Monoclinic FeCoPdPtB4 from first principles

This crystal was derived from FeCoNi2B4 (Pm; itself made from FeB by substitution) by replacing Ni by Pt, then making a 1 + 1 superlattice of Pt and Pd (010) planes (on the ordered crystal's own axes).

Method
The geometry is from LDA (our DFT code, 420 eV cutoff) under symmetry constraints. Values from the machine-learned potential SevenNet-0 follow a separate relaxation.

Computing times, on virtual CPUs of a shared Intel Xeon (Granite Rapids) server
Method | k-points | One run
LDA (our DFT code) | 11×9×6 | 2.1 min on 1 CPU
r2SCAN (VASP) | 11×9×6 | not given
SevenNet-0 | n/a | under 1 s on 1 CPU
One run is the wall time to compute the 8-atom cell from scratch, at fixed geometry with those k-points, plus any analysis of its bands, orbitals and charges, which differs between methods.

The density of states is a broadened average over interpolated bands, and can be 20% or more from the value at the Fermi level itself. The properties listed below are for a state with no moment on Co or Fe. The k-mesh alone can make changes of about 3% in the density of states, so its trend here is hardly resolved.

Properties
Property | LDA | SevenNet-0
Formation energy (eV/atom) | −0.263 | −0.252
Volume per atom (Å³) | 8.84 | 9.62
Bulk modulus (GPa) | n/a | 208
Density of states within 0.4 eV of E_F (states/eV per atom) | 0.31 | n/a

It has no band gap in LDA, and the states at the Fermi level are mainly Fe d, Co d and B p. LDA in the program GPAW has no result, as it didn't converge within the allowed steps.

Stability
At 0 K, SevenNet-0 finds it unstable, with imaginary vibration in a supercell of 32 atoms (down to 69i cm⁻¹).

Structure
data_FeCoPdPtB4
_symmetry_space_group_name_H-M 'Pm'
_symmetry_Int_Tables_number 6
_cell_length_a 3.892
_cell_length_b 3.04
_cell_length_c 5.98
_cell_angle_alpha 90
_cell_angle_beta 90.06
_cell_angle_gamma 90
loop_
_atom_site_label
_atom_site_fract_x
_atom_site_fract_y
_atom_site_fract_z
B1 0.1147 0.5 0.9322
B2 0.8766 0 0.9848
B3 0.6208 0 0.5709
B4 0.3792 0.5 0.5126
Fe1 0.6215 0.5 0.819
Co1 0.1241 0 0.6802
Pd1 0.3801 0 0.1499
Pt1 0.883 0.5 0.3505